Computed properties of TiWRhCu (P4mm)

This crystal was built from TiWRuCu (P4mm; itself made from TiCu by substitution) by replacing Ru by Rh.

r2SCAN: meta-GGA DFT, gave the structure
PBEsol: plane-wave DFT, relaxed for itself

Computing times, on virtual CPUs of a shared Intel Xeon (Granite Rapids) server
Method | k-points | One run
r2SCAN | 12×12×7 | 2.5 min on 1 CPU
PBEsol | 12×12×7 | 49 s on 1 CPU
r2SCAN+SOC | 12×12×7 | 91 s on 8 CPUs
One run is the wall time to compute the 4-atom cell from scratch, at fixed geometry with those k-points, plus any analysis of its bands, orbitals and charges, which differs between methods.

The plasma energy is the unscreened one, from the bands' slopes on the Fermi surface, which was sampled on a fine grid of its own, and not on the k-mesh. It is not the plasmon's energy, which is shifted by transitions between bands. Among metals that have been measured, Drude fits to optical data mostly come within 10% of such values for simple and noble metals. They are up to about 40% lower for transition metals and their compounds, and lower still for strongly correlated ones. The mean over directions is a root mean square. Spin-orbit coupling can matter with W: in tests on metals with 5d elements, it lowered the plasma energy by 5% typically and 17% at most. The product ρλ of resistivity and mean free path follows from the Fermi surface alone, which was sampled on a fine grid of its own, and not on the k-mesh. It assumes one mean free path λ for all electrons, and gives neither ρ nor λ by itself. The smaller it is, the less resistivity a thin film's or wire's surfaces add. As a guide to real films it is rough: among metals that have been measured, fits to resistivity against thickness match it for some, and are larger for most, at times tenfold. The mean over directions is a harmonic one, and can be far from the value in any one direction: here the values in the basal plane and along c differ by a factor of up to 2.0. Spin-orbit coupling can matter with W: in tests on W and Pt, it raised ρλ by 10 to 25%.

The crystal is tetragonal (P4mm). Its primitive cell in fractional coordinates:
a, b, c = 3.134, 3.134, 5.843 Å; α, β, γ = 90°, 90°, 90°
Ti 0.5 0.5 0.6462
Cu 0 0 0.8711
Rh 0.5 0.5 0.1192
W 0 0 0.3634

Formation energy (eV/atom): r2SCAN gives −0.155, PBEsol gives −0.150
Volume per atom (Å³): r2SCAN gives 14.34, PBEsol gives 14.12
Drude plasma energy (mean over directions), in eV: r2SCAN gives 3.71, PBEsol gives 3.69
Resistivity times mean free path, ρλ (mean over directions), in 10⁻¹⁶ Ω m²: r2SCAN gives 12.7, PBEsol gives 12.4

It has no band gap in r2SCAN, and the states at the Fermi level are mainly Ti d, W d and Rh d.

At 0 K, PBEsol finds it unstable against strain.